Rb3OsSe4 (I4/mmm)

Rb3OsSe4 was derived from Rb3OsO4 (I4/mmm) by replacing O by Se.

Structure relaxed by PBEsol in the program VASP. Also run on that structure: the hybrid HSE06 (VASP) and SCAN+rVV10 (VASP). Relaxed separately: r2SCAN (VASP).

Computing times, on virtual CPUs of a shared AMD EPYC server
Method | k-points | One run
PBEsol (VASP) | 8×8×8 | 3.4 min on 4 CPUs
SCAN+rVV10 (VASP) | 8×8×8 | 8.7 min on 4 CPUs
r2SCAN (VASP) | 8×8×8 | 3.4 min on 16 CPUs
HSE06 (VASP) | 6×6×6 | 70 min on 16 CPUs
One run is the wall time to compute the 8-atom cell from scratch, at fixed geometry with those k-points, plus any analysis of its bands, orbitals and charges, which differs between methods. HSE06 (VASP) takes its exact exchange from every second k-point along each axis.

The cell's proportions changed by 31% as it relaxed. A machine-learned potential finds that this structure, once disturbed, distorts and gains at least 154 meV per atom. HSE06 tends to make a metal's bands too wide and its moments too large, so a GGA is often nearer to measurement. SCAN+rVV10 is the meta-GGA SCAN with nonlocal correlation for dispersion forces. The density of states is a broadened average over interpolated bands, and can be 20% or more from the value at the Fermi level itself. Bulk Rb3OsSe4 was computed with parallel spins. At its relaxed geometry under PBEsol, one antiparallel start ends within 15 meV per magnetic atom, so the true order is left open.

The crystal is tetragonal (I4/mmm). Its primitive cell in POSCAR format:
Rb3OsSe4
1.0
-4.1281 4.1281 3.5723
4.1281 -4.1281 3.5723
4.1281 4.1281 -3.5723
Se Rb Os
4 3 1
Direct
0.2957 0.2957 0.5913
0.7043 0.7043 0.4087
0.2957 0.7043 0
0.7043 0.2957 0
0 0 0
0.75 0.25 0.5
0.25 0.75 0.5
0.5 0.5 0

Formation energy (eV/atom): PBEsol gives −0.420
Spin moment per atom (μB): PBEsol gives 0.12, HSE06 gives 0.15, SCAN+rVV10 gives 0.17, r2SCAN gives 0.21
Volume per atom (Å³): PBEsol gives 30.44
Density of states at E_F (states/eV per atom): PBEsol gives 0.68, HSE06 gives 0.17, SCAN+rVV10 gives 0.38, r2SCAN gives 0.54

It has no band gap in PBEsol, and the states at the Fermi level are mainly Os d and Se p. It has none in HSE06 either. The machine-learned potential MACE-MPA-0 has no result, as it relaxes the crystal to another structure.